Relaxed structures: Pt3In

Films of Pt3In with (100) faces were cut to different thicknesses. Each has the bulk's composition, and bare surfaces. The in-plane lattice was held at the bulk's, and all atoms relaxed.

The (100) surface of Pt3In (I4/mmm), 4.1 Å film, relaxed in r2SCAN (our DFT code):
8
Lattice="4.0828 0 0 0 7.8255 0 0 0 15.031" pbc="T T F"
In 2.041 0 6.307
Pt 0 2.068 6.626
Pt 2.041 3.913 6.636
Pt 0 5.757 6.626
Pt 0 0 8.395
Pt 2.041 1.845 8.405
Pt 2.041 5.981 8.405
In 0 3.913 8.724

The (100) surface of Pt3In (I4/mmm), 4.1 Å film, relaxed in PBEsol (our DFT code):
8
Lattice="4.0621 0 0 0 7.7759 0 0 0 15.031" pbc="T T F"
In 2.031 0 6.284
Pt 0 2.071 6.634
Pt 0 5.705 6.634
Pt 2.031 3.888 6.651
Pt 0 0 8.38
Pt 2.031 1.817 8.397
Pt 2.031 5.958 8.397
In 0 3.888 8.747

The (100) surface of Pt3In (I4/mmm), 4.1 Å film, relaxed in r2SCAN+SOC (our DFT code):
8
Lattice="4.0821 0 0 0 7.8204 0 0 0 15.031" pbc="T T F"
In 2.041 0 6.281
Pt 0 2.078 6.633
Pt 2.041 3.91 6.648
Pt 0 5.742 6.633
Pt 0 0 8.383
Pt 2.041 1.832 8.398
Pt 2.041 5.988 8.398
In 0 3.91 8.75

The (100) surface of Pt3In (I4/mmm), 4.1 Å film, relaxed in LDA (SIESTA):
8
Lattice="4.0559 0 0 0 7.6994 0 0 0 15.031" pbc="T T F"
In 2.028 0 6.166
Pt 0 2.106 6.669
Pt 2.028 3.85 6.703
Pt 0 5.593 6.669
Pt 0 0 8.328
Pt 2.028 1.744 8.362
Pt 2.028 5.956 8.362
In 0 3.85 8.865

The (100) surface of Pt3In (I4/mmm), 6.1 Å film, relaxed in r2SCAN (our DFT code):
12
Lattice="4.0828 0 0 0 7.8255 0 0 0 17.0621" pbc="T T F"
In 2.041 0 6.354
Pt 0 1.983 6.645
Pt 2.041 3.913 6.563
Pt 0 5.842 6.645
Pt 0 0 8.531
Pt 2.041 1.853 8.531
In 0 3.913 8.531
Pt 2.041 5.973 8.531
Pt 0 1.983 10.418
Pt 0 5.842 10.418
Pt 2.041 3.913 10.499
In 2.041 0 10.708

The (100) surface of Pt3In (I4/mmm), 6.1 Å film, relaxed in PBEsol (our DFT code):
12
Lattice="4.0621 0 0 0 7.7759 0 0 0 17.0621" pbc="T T F"
In 2.031 0 6.352
Pt 2.031 3.888 6.577
Pt 0 1.971 6.653
Pt 0 5.805 6.653
Pt 0 0 8.531
Pt 2.031 1.841 8.531
In 0 3.888 8.531
Pt 2.031 5.935 8.531
Pt 0 1.971 10.409
Pt 0 5.805 10.409
Pt 2.031 3.888 10.485
In 2.031 0 10.71

The (100) surface of Pt3In (I4/mmm), 6.1 Å film, relaxed in r2SCAN+SOC (our DFT code):
12
Lattice="4.0821 0 0 0 7.8204 0 0 0 17.0621" pbc="T T F"
In 2.041 0 6.352
Pt 0 1.981 6.642
Pt 2.041 3.91 6.56
Pt 0 5.839 6.642
Pt 0 0 8.531
Pt 2.041 1.863 8.531
In 0 3.91 8.531
Pt 2.041 5.957 8.531
Pt 0 1.981 10.42
Pt 0 5.839 10.42
Pt 2.041 3.91 10.502
In 2.041 0 10.71

The (100) surface of Pt3In (I4/mmm), 6.1 Å film, relaxed in LDA (SIESTA):
12
Lattice="4.0559 0 0 0 7.6994 0 0 0 17.0621" pbc="T T F"
In 2.028 0 6.303
Pt 2.028 3.85 6.595
Pt 0 1.947 6.663
Pt 0 5.753 6.663
Pt 0 0 8.531
Pt 2.028 1.797 8.531
In 0 3.85 8.531
Pt 2.028 5.902 8.531
Pt 0 1.947 10.399
Pt 0 5.753 10.399
Pt 2.028 3.85 10.467
In 2.028 0 10.759

The (100) surface of Pt3In (I4/mmm), 8.1 Å film, relaxed in r2SCAN (our DFT code):
16
Lattice="4.0828 0 0 0 7.8255 0 0 0 19.0931" pbc="T T F"
In 2.041 0 6.354
Pt 2.041 3.913 6.544
Pt 0 2.003 6.628
Pt 0 5.823 6.628
Pt 0 0 8.46
Pt 2.041 1.931 8.554
In 0 3.913 8.568
Pt 2.041 5.895 8.554
In 2.041 0 10.525
Pt 0 1.982 10.539
Pt 0 5.843 10.539
Pt 2.041 3.913 10.633
Pt 0 0 12.549
Pt 2.041 1.91 12.465
Pt 2.041 5.915 12.465
In 0 3.913 12.739

The (100) surface of Pt3In (I4/mmm), 8.1 Å film, relaxed in PBEsol (our DFT code):
16
Lattice="4.0621 0 0 0 7.7759 0 0 0 19.0931" pbc="T T F"
In 2.031 0 6.354
Pt 0 1.993 6.643
Pt 2.031 3.888 6.562
Pt 0 5.783 6.643
Pt 0 0 8.474
Pt 2.031 1.915 8.553
In 0 3.888 8.578
Pt 2.031 5.86 8.553
In 2.031 0 10.515
Pt 0 1.972 10.541
Pt 0 5.803 10.541
Pt 2.031 3.888 10.62
Pt 0 0 12.531
Pt 2.031 1.895 12.451
Pt 2.031 5.881 12.451
In 0 3.888 12.739

The (100) surface of Pt3In (I4/mmm), 8.1 Å film, relaxed in r2SCAN+SOC (our DFT code):
16
Lattice="4.0821 0 0 0 7.8204 0 0 0 19.0931" pbc="T T F"
In 2.041 0 6.339
Pt 0 2 6.623
Pt 2.041 3.91 6.555
Pt 0 5.821 6.623
Pt 0 0 8.463
Pt 2.041 1.925 8.548
Pt 2.041 5.896 8.548
In 0 3.91 8.569
In 2.041 0 10.524
Pt 0 1.985 10.545
Pt 0 5.835 10.545
Pt 2.041 3.91 10.63
Pt 0 0 12.538
Pt 2.041 1.91 12.47
Pt 2.041 5.91 12.47
In 0 3.91 12.754

The (100) surface of Pt3In (I4/mmm), 8.1 Å film, relaxed in LDA (SIESTA):
16
Lattice="4.0559 0 0 0 7.6994 0 0 0 19.0931" pbc="T T F"
In 2.028 0 6.324
Pt 2.028 3.85 6.574
Pt 0 1.985 6.65
Pt 0 5.715 6.65
Pt 0 0 8.465
Pt 2.028 1.893 8.545
Pt 2.028 5.807 8.545
In 0 3.85 8.598
In 2.028 0 10.495
Pt 0 1.957 10.548
Pt 0 5.742 10.548
Pt 2.028 3.85 10.628
Pt 2.028 1.865 12.443
Pt 2.028 5.834 12.443
Pt 0 0 12.519
In 0 3.85 12.769
